Relaxed structures: CdSiN2

Biaxial strain was applied to CdSiN2 in the (001) plane. Positive strain is tensile. Indices refer to the conventional cell of the ordered crystal (I-42d). The atoms and the rest of the lattice relaxed, so that the only stress is the imposed one.

CdSiN2 (I-42d), relaxed in SOGGA (VASP):
{"group": "I-42d", "cell": {"a": 4.772, "c": 8.217}, "sites": [["Cd", "4a", 0, 0, 0], ["N", "8d", 0.1602, 0.75, 0.625], ["Si", "4b", 0, 0, 0.5]]}

CdSiN2 (I-42d), relaxed in optB88-vdW (CP2K):
{"group": "I-42d", "cell": {"a": 4.849, "c": 8.235}, "sites": [["Cd", "4a", 0, 0, 0], ["N", "8d", 0.1549, 0.75, 0.625], ["Si", "4b", 0, 0, 0.5]]}

CdSiN2 (I-42d), -2.4% biaxial strain in the (001) plane, relaxed in r2SCAN (our DFT code):
{"group": "I-42d", "cell": {"a": 4.686, "c": 8.427}, "sites": [["Cd", "4a", 0, 0, 0], ["N", "8d", 0.1582, 0.75, 0.625], ["Si", "4b", 0, 0, 0.5]]}

CdSiN2 (I-42d), -2.4% biaxial strain in the (001) plane, relaxed in SOGGA (VASP):
{"group": "I-42d", "cell": {"a": 4.657, "c": 8.485}, "sites": [["Cd", "4a", 0, 0, 0], ["N", "8d", 0.161, 0.75, 0.625], ["Si", "4b", 0, 0, 0.5]]}

CdSiN2 (I-42d), -2.4% biaxial strain in the (001) plane, relaxed in LDA (our DFT code):
{"group": "I-42d", "cell": {"a": 4.603, "c": 8.463}, "sites": [["Cd", "4a", 0, 0, 0], ["N", "8d", 0.1629, 0.75, 0.625], ["Si", "4b", 0, 0, 0.5]]}

CdSiN2 (I-42d), -2.4% biaxial strain in the (001) plane, relaxed in optB88-vdW (CP2K):
{"group": "I-42d", "cell": {"a": 4.733, "c": 8.492}, "sites": [["Cd", "4a", 0, 0, 0], ["N", "8d", 0.156, 0.75, 0.625], ["Si", "4b", 0, 0, 0.5]]}

CdSiN2 (I-42d), -1.2% biaxial strain in the (001) plane, relaxed in r2SCAN (our DFT code):
{"group": "I-42d", "cell": {"a": 4.744, "c": 8.297}, "sites": [["Cd", "4a", 0, 0, 0], ["N", "8d", 0.1577, 0.75, 0.625], ["Si", "4b", 0, 0, 0.5]]}

CdSiN2 (I-42d), -1.2% biaxial strain in the (001) plane, relaxed in SOGGA (VASP):
{"group": "I-42d", "cell": {"a": 4.714, "c": 8.352}, "sites": [["Cd", "4a", 0, 0, 0], ["N", "8d", 0.1606, 0.75, 0.625], ["Si", "4b", 0, 0, 0.5]]}

CdSiN2 (I-42d), -1.2% biaxial strain in the (001) plane, relaxed in LDA (our DFT code):
{"group": "I-42d", "cell": {"a": 4.66, "c": 8.334}, "sites": [["Cd", "4a", 0, 0, 0], ["N", "8d", 0.1625, 0.75, 0.625], ["Si", "4b", 0, 0, 0.5]]}

CdSiN2 (I-42d), -1.2% biaxial strain in the (001) plane, relaxed in optB88-vdW (CP2K):
{"group": "I-42d", "cell": {"a": 4.791, "c": 8.364}, "sites": [["Cd", "4a", 0, 0, 0], ["N", "8d", 0.1555, 0.75, 0.625], ["Si", "4b", 0, 0, 0.5]]}

CdSiN2 (I-42d), +1.2% biaxial strain in the (001) plane, relaxed in r2SCAN (our DFT code):
{"group": "I-42d", "cell": {"a": 4.859, "c": 8.029}, "sites": [["Cd", "4a", 0, 0, 0], ["N", "8d", 0.1566, 0.75, 0.625], ["Si", "4b", 0, 0, 0.5]]}

CdSiN2 (I-42d), +1.2% biaxial strain in the (001) plane, relaxed in SOGGA (VASP):
{"group": "I-42d", "cell": {"a": 4.829, "c": 8.077}, "sites": [["Cd", "4a", 0, 0, 0], ["N", "8d", 0.1597, 0.75, 0.625], ["Si", "4b", 0, 0, 0.5]]}

CdSiN2 (I-42d), +1.2% biaxial strain in the (001) plane, relaxed in LDA (our DFT code):
{"group": "I-42d", "cell": {"a": 4.773, "c": 8.068}, "sites": [["Cd", "4a", 0, 0, 0], ["N", "8d", 0.1616, 0.75, 0.625], ["Si", "4b", 0, 0, 0.5]]}

CdSiN2 (I-42d), +1.2% biaxial strain in the (001) plane, relaxed in optB88-vdW (CP2K):
{"group": "I-42d", "cell": {"a": 4.908, "c": 8.104}, "sites": [["Cd", "4a", 0, 0, 0], ["N", "8d", 0.1543, 0.75, 0.625], ["Si", "4b", 0, 0, 0.5]]}

CdSiN2 (I-42d), +2.4% biaxial strain in the (001) plane, relaxed in r2SCAN (our DFT code):
{"group": "I-42d", "cell": {"a": 4.916, "c": 7.892}, "sites": [["Cd", "4a", 0, 0, 0], ["N", "8d", 0.156, 0.75, 0.625], ["Si", "4b", 0, 0, 0.5]]}

CdSiN2 (I-42d), +2.4% biaxial strain in the (001) plane, relaxed in SOGGA (VASP):
{"group": "I-42d", "cell": {"a": 4.886, "c": 7.935}, "sites": [["Cd", "4a", 0, 0, 0], ["N", "8d", 0.1593, 0.75, 0.625], ["Si", "4b", 0, 0, 0.5]]}

CdSiN2 (I-42d), +2.4% biaxial strain in the (001) plane, relaxed in LDA (our DFT code):
{"group": "I-42d", "cell": {"a": 4.83, "c": 7.931}, "sites": [["Cd", "4a", 0, 0, 0], ["N", "8d", 0.1611, 0.75, 0.625], ["Si", "4b", 0, 0, 0.5]]}

CdSiN2 (I-42d), +2.4% biaxial strain in the (001) plane, relaxed in r2SCAN+D4 (our DFT code):
{"group": "I-42d", "cell": {"a": 4.905, "c": 7.859}, "sites": [["Cd", "4a", 0, 0, 0], ["N", "8d", 0.1566, 0.75, 0.625], ["Si", "4b", 0, 0, 0.5]]}

CdSiN2 (I-42d), +2.4% biaxial strain in the (001) plane, relaxed in optB88-vdW (CP2K):
{"group": "I-42d", "cell": {"a": 4.966, "c": 7.971}, "sites": [["Cd", "4a", 0, 0, 0], ["N", "8d", 0.1535, 0.75, 0.625], ["Si", "4b", 0, 0, 0.5]]}

CdSiN2 (I-42d), +2.4% biaxial strain in the (001) plane, other dimensions held, relaxed in r2SCAN (our DFT code):
{"group": "I-42d", "cell": {"a": 4.916, "c": 8.164}, "sites": [["Cd", "4a", 0, 0, 0], ["N", "8d", 0.1543, 0.75, 0.625], ["Si", "4b", 0, 0, 0.5]]}

CdSiN2 (I-42d), +2.4% biaxial strain in the (001) plane, other dimensions held, relaxed in SOGGA (VASP):
{"group": "I-42d", "cell": {"a": 4.886, "c": 8.216}, "sites": [["Cd", "4a", 0, 0, 0], ["N", "8d", 0.1575, 0.75, 0.625], ["Si", "4b", 0, 0, 0.5]]}

CdSiN2 (I-42d), +2.4% biaxial strain in the (001) plane, other dimensions held, relaxed in LDA (our DFT code):
{"group": "I-42d", "cell": {"a": 4.83, "c": 8.203}, "sites": [["Cd", "4a", 0, 0, 0], ["N", "8d", 0.1595, 0.75, 0.625], ["Si", "4b", 0, 0, 0.5]]}

CdSiN2 (I-42d), +2.4% biaxial strain in the (001) plane, other dimensions held, relaxed in optB88-vdW (CP2K):
{"group": "I-42d", "cell": {"a": 4.966, "c": 8.235}, "sites": [["Cd", "4a", 0, 0, 0], ["N", "8d", 0.1521, 0.75, 0.625], ["Si", "4b", 0, 0, 0.5]]}
